Relaxed structures: Cs2Cd2AsBi

In Cs2Cd2AsBi, one Cd atom in 8 was replaced by Al or Ga. All runs used one cell of 24 atoms, in which the atoms and the lattice relaxed.

Cs2Cd2AsBi (P4mm), relaxed in r2SCAN+rVV10+SOC:
{"group": "P4mm", "cell": {"a": 4.827, "c": 8.803}, "sites": [["As", "1b", 0.5, 0.5, 0.8497], ["Bi", "1a", 0, 0, 0.4738], ["Cd", "2c", 0, 0.5, 0.6768], ["Cs", "1a", 0, 0, 0.0082], ["Cs", "1b", 0.5, 0.5, 0.304]]}

Al substituting for Cd in Cs2Cd2AsBi (P4mm), 1 in 8, relaxed in r2SCAN:
{"group": "Imm2", "cell": {"a": 9.846, "b": 9.875, "c": 17.562}, "sites": [["Al", "2a", 0, 0, 0.0896], ["As", "4d", 0, 0.2293, 0.1656], ["As", "4d", 0, 0.2486, 0.6748], ["Bi", "4c", 0.2405, 0, 0.9935], ["Bi", "4c", 0.2473, 0, 0.4886], ["Cd", "2a", 0, 0, 0.5897], ["Cd", "2b", 0, 0.5, 0.0834], ["Cd", "2b", 0, 0.5, 0.5909], ["Cd", "8e", 0.2452, 0.2477, 0.5883], ["Cs", "4c", 0.2445, 0.5, 0.2487], ["Cs", "4c", 0.2479, 0.5, 0.7524], ["Cs", "4d", 0, 0.2513, 0.905], ["Cs", "4d", 0, 0.2539, 0.4075]]}

Al substituting for Cd in Cs2Cd2AsBi (P4mm), 1 in 8, relaxed in PBEsol:
{"group": "Imm2", "cell": {"a": 9.684, "b": 9.705, "c": 17.347}, "sites": [["Al", "2b", 0, 0.5, 0.0896], ["As", "4d", 0, 0.2514, 0.6763], ["As", "4d", 0, 0.267, 0.1675], ["Bi", "4c", 0.2414, 0.5, 0.9919], ["Bi", "4c", 0.2474, 0.5, 0.4863], ["Cd", "2a", 0, 0, 0.0845], ["Cd", "2a", 0, 0, 0.5907], ["Cd", "2b", 0, 0.5, 0.5893], ["Cd", "8e", 0.2452, 0.2531, 0.5883], ["Cs", "4c", 0.2455, 0, 0.2489], ["Cs", "4c", 0.2488, 0, 0.7512], ["Cs", "4d", 0, 0.2457, 0.4078], ["Cs", "4d", 0, 0.2487, 0.9058]]}

Al substituting for Cd in Cs2Cd2AsBi (P4mm), 1 in 8, relaxed in r2SCAN+rVV10+SOC:
{"group": "Imm2", "cell": {"a": 9.748, "b": 9.776, "c": 17.27}, "sites": [["Al", "2a", 0, 0, 0.0899], ["As", "4d", 0, 0.231, 0.1673], ["As", "4d", 0, 0.2485, 0.6767], ["Bi", "4c", 0.2411, 0, 0.9916], ["Bi", "4c", 0.2471, 0, 0.4863], ["Cd", "2a", 0, 0, 0.5898], ["Cd", "2b", 0, 0.5, 0.0845], ["Cd", "2b", 0, 0.5, 0.5907], ["Cd", "8e", 0.2447, 0.2471, 0.5885], ["Cs", "4c", 0.2444, 0.5, 0.2514], ["Cs", "4c", 0.2477, 0.5, 0.7542], ["Cs", "4d", 0, 0.2513, 0.9032], ["Cs", "4d", 0, 0.2542, 0.4043]]}

Ga substituting for Cd in Cs2Cd2AsBi (P4mm), 1 in 8, relaxed in r2SCAN:
{"group": "Imm2", "cell": {"a": 9.812, "b": 9.862, "c": 17.625}, "sites": [["As", "4d", 0, 0.2415, 0.1671], ["As", "4d", 0, 0.2483, 0.6748], ["Bi", "4c", 0.2438, 0, 0.9945], ["Bi", "4c", 0.2481, 0, 0.4871], ["Cd", "2a", 0, 0, 0.5881], ["Cd", "2b", 0, 0.5, 0.0856], ["Cd", "2b", 0, 0.5, 0.5907], ["Cd", "8e", 0.2458, 0.2457, 0.5881], ["Cs", "4c", 0.247, 0, 0.2498], ["Cs", "4c", 0.2473, 0.5, 0.2508], ["Cs", "4d", 0, 0.2497, 0.9057], ["Cs", "4d", 0, 0.2541, 0.4063], ["Ga", "2a", 0, 0, 0.0897]]}

Ga substituting for Cd in Cs2Cd2AsBi (P4mm), 1 in 8, relaxed in PBEsol:
{"group": "Imm2", "cell": {"a": 9.662, "b": 9.699, "c": 17.387}, "sites": [["As", "4d", 0, 0.2517, 0.1765], ["As", "4d", 0, 0.2578, 0.6685], ["Bi", "4c", 0.2443, 0.5, 0.4928], ["Bi", "4c", 0.2479, 0.5, 0.985], ["Cd", "2a", 0, 0, 0.0909], ["Cd", "2a", 0, 0, 0.5854], ["Cd", "2b", 0, 0.5, 0.0882], ["Cd", "8e", 0.2456, 0.2548, 0.0882], ["Cs", "4c", 0.2467, 0.5, 0.749], ["Cs", "4c", 0.2472, 0, 0.7506], ["Cs", "4d", 0, 0.2456, 0.907], ["Cs", "4d", 0, 0.2504, 0.4065], ["Ga", "2b", 0, 0.5, 0.5897]]}

Ga substituting for Cd in Cs2Cd2AsBi (P4mm), 1 in 8, relaxed in r2SCAN+rVV10+SOC:
{"group": "Imm2", "cell": {"a": 9.722, "b": 9.768, "c": 17.31}, "sites": [["As", "4d", 0, 0.2426, 0.6688], ["As", "4d", 0, 0.2484, 0.1767], ["Bi", "4c", 0.2448, 0, 0.4923], ["Bi", "4c", 0.2481, 0, 0.9847], ["Cd", "2a", 0, 0, 0.0882], ["Cd", "2b", 0, 0.5, 0.0909], ["Cd", "2b", 0, 0.5, 0.5862], ["Cd", "8e", 0.2457, 0.2453, 0.0884], ["Cs", "4c", 0.2469, 0, 0.7518], ["Cs", "4c", 0.2471, 0.5, 0.7535], ["Cs", "4d", 0, 0.2493, 0.4039], ["Cs", "4d", 0, 0.2542, 0.9034], ["Ga", "2a", 0, 0, 0.5897]]}
